Relaxed structures: MgSnO3

Films of MgSnO3 with (11-20) faces were cut to different thicknesses. Each has the bulk's composition, and bare surfaces. The in-plane lattice was held at the bulk's, and all atoms relaxed.

The (11-20) surface of MgSnO3 (R-3), 5.3 Å film, relaxed in PBEsol (Quantum ESPRESSO):
20
Lattice="7.6994 -0.0013 0 -0.4574 5.5853 0 0 0 17.7554" pbc="T T F"
O 0.919 3.033 6.717
O 4.044 4.503 6.684
O 6.911 0.299 6.79
Mg 6.882 3.992 7.195
Sn 2.256 4.282 7.491
Sn 5.137 0.65 7.588
Mg 0.665 1.325 7.786
O 3.087 0.809 7.957
O 5.883 2.536 8.15
O 0.485 4.962 8.488
O 2.678 3.415 9.267
O 5.438 0.255 9.605
O 0.534 1.983 9.798
Mg 2.956 1.467 9.969
Sn 6.184 2.141 10.168
Sn 0.907 4.096 10.265
Mg 3.981 4.384 10.56
O 4.41 2.492 10.966
O 2.245 5.344 11.038
O 6.818 3.873 11.071

The (11-20) surface of MgSnO3 (R-3), 7.9 Å film, relaxed in PBEsol (Quantum ESPRESSO):
30
Lattice="7.6994 -0.0013 0 -0.4574 5.5853 0 0 0 20.3949" pbc="T T F"
O 1.466 2.904 6.542
O 6.848 0.632 6.796
O 4.222 4.611 6.813
Sn 5.027 0.925 7.524
Mg 0.857 1.336 7.521
Sn 2.382 4.256 7.54
Mg 6.285 4.357 7.652
O 3.026 0.803 8.024
O 0.444 4.809 8.383
O 5.582 2.648 8.498
O 5.271 5.531 9.254
O 2.785 3.615 9.45
O 0.612 1.973 9.471
Mg 2.66 1.583 10.017
Sn 6.421 1.622 10.19
Sn 0.821 3.962 10.205
Mg 4.582 4.001 10.378
O 4.457 1.968 10.945
O 6.63 3.61 10.924
O 1.971 0.053 11.141
O 1.66 2.936 11.897
O 6.798 0.775 12.012
O 4.216 4.781 12.371
Mg 0.957 1.227 12.743
Sn 4.86 1.328 12.854
Mg 6.385 4.248 12.874
Sn 2.215 4.659 12.871
O 3.02 0.973 13.582
O 0.394 4.952 13.599
O 5.776 2.68 13.853

The (11-20) surface of MgSnO3 (R-3), 10.6 Å film, relaxed in PBEsol (Quantum ESPRESSO):
40
Lattice="7.6994 -0.0013 0 -0.4574 5.5853 0 0 0 23.0343" pbc="T T F"
O 1.542 2.882 6.508
O 6.838 0.7 6.81
O 4.247 4.642 6.823
Mg 0.884 1.347 7.513
Sn 2.4 4.255 7.524
Sn 5.015 0.965 7.55
Mg 6.275 4.399 7.641
O 3.025 0.79 8.06
O 0.449 4.788 8.353
O 5.553 2.696 8.546
O 5.304 5.555 9.248
O 0.606 1.957 9.445
O 2.781 3.589 9.423
Mg 2.612 1.565 10.128
Sn 6.444 1.633 10.204
Sn 0.83 3.947 10.183
Mg 4.603 3.946 10.246
O 6.645 3.625 10.925
O 4.472 1.936 10.983
O 1.484 5.56 11.23
O 1.679 2.818 11.804
O 6.848 0.854 12.051
O 4.218 4.751 12.109
Sn 4.877 1.158 12.83
Mg 6.26 4.429 12.788
Mg 1.009 1.227 12.907
Sn 2.334 4.43 12.851
O 3.015 0.835 13.589
O 0.383 4.789 13.612
O 5.559 2.821 13.786
O 5.768 0.095 14.488
O 2.714 3.589 14.682
O 0.596 2.002 14.974
Mg 4.588 3.977 15.393
Mg 2.737 1.445 15.521
Sn 6.305 1.826 15.484
Sn 0.764 4.122 15.51
O 4.483 2.091 16.225
O 6.616 3.734 16.212
O 1.621 5.496 16.526
